Relaxed structures: TiSnSe4

In strained TiSnSe4, one Ti atom in 4 was replaced by Al, V or Nb. All runs used one cell of 24 atoms, in which the atoms and the lattice normal to the strained plane relaxed.

TiSnSe4 (P-3m1), under +1% of biaxial strain in the (0001) plane, relaxed in PBE+D3(BJ) (VASP):
{"group": "P-3m1", "cell": {"a": 3.717, "c": 11.759}, "sites": [["Se", "2d", "1/3", "2/3", 0.1239], ["Se", "2d", "1/3", "2/3", 0.639], ["Sn", "1b", 0, 0, 0.5], ["Ti", "1a", 0, 0, 0]]}

Al substituting for Ti in TiSnSe4 (P-3m1), under +1% of biaxial strain in the (0001) plane, 1 in 4, relaxed in PBE+D3(BJ) (VASP):
{"group": "P-3m1", "cell": {"a": 7.433, "c": 11.625}, "sites": [["Al", "1a", 0, 0, 0], ["Se", "2d", "1/3", "2/3", 0.1254], ["Se", "2d", "1/3", "2/3", 0.6409], ["Se", "6i", 0.1666, 0.3332, 0.359], ["Se", "6i", 0.1669, 0.3339, 0.8777], ["Sn", "1b", 0, 0, 0.5], ["Sn", "3f", 0, 0.5, 0.5], ["Ti", "3e", 0, 0.5, 0]]}

V substituting for Ti in TiSnSe4 (P-3m1), under +1% of biaxial strain in the (0001) plane, 1 in 4, spin-polarized, relaxed in PBE+D3(BJ) (VASP):
{"group": "P-3m1", "cell": {"a": 7.433, "c": 11.666}, "sites": [["Se", "2d", "1/3", "2/3", 0.125], ["Se", "2d", "1/3", "2/3", 0.6404], ["Se", "6i", 0.1651, 0.3302, 0.8766], ["Se", "6i", 0.1666, 0.3333, 0.3598], ["Sn", "1b", 0, 0, 0.5], ["Sn", "3f", 0, 0.5, 0.5], ["Ti", "3e", 0, 0.5, 0], ["V", "1a", 0, 0, 0]]}

Nb substituting for Ti in TiSnSe4 (P-3m1), under +1% of biaxial strain in the (0001) plane, 1 in 4, relaxed in PBE+D3(BJ) (VASP):
{"group": "P-3m1", "cell": {"a": 7.433, "c": 11.834}, "sites": [["Nb", "1a", 0, 0, 0], ["Se", "2d", "1/3", "2/3", 0.1232], ["Se", "2d", "1/3", "2/3", 0.638], ["Se", "6i", 0.1667, 0.3334, 0.3618], ["Se", "6i", 0.1678, 0.3356, 0.8736], ["Sn", "1b", 0, 0, 0.5], ["Sn", "3f", 0, 0.5, 0.5], ["Ti", "3e", 0, 0.5, 0]]}
